Relaxed structures: Mn2Ir3Cu3

In Mn2Ir3Cu3 at 15 GPa, every Mn atom was replaced by Ta or W. Each began in the structure of Mn2Ir3Cu3, and the atoms and the lattice relaxed at 15 GPa within its symmetry.

Ta2Ir3Cu3 (P-4m2), at 15 GPa, relaxed in PBEsol (VASP):
{"group": "P-4m2", "cell": {"a": 3.709, "c": 7.691}, "sites": [["Cu", "1c", 0.5, 0.5, 0.5], ["Cu", "2g", 0, 0.5, 0.2499], ["Ir", "1b", 0.5, 0.5, 0], ["Ir", "2g", 0, 0.5, 0.7383], ["Ta", "1a", 0, 0, 0], ["Ta", "1d", 0, 0, 0.5]]}

W2Ir3Cu3 (P-4m2), at 15 GPa, relaxed in PBEsol (VASP):
{"group": "P-4m2", "cell": {"a": 3.704, "c": 7.546}, "sites": [["Cu", "1c", 0.5, 0.5, 0.5], ["Cu", "2g", 0, 0.5, 0.248], ["Ir", "1b", 0.5, 0.5, 0], ["Ir", "2g", 0, 0.5, 0.7363], ["W", "1a", 0, 0, 0], ["W", "1d", 0, 0, 0.5]]}
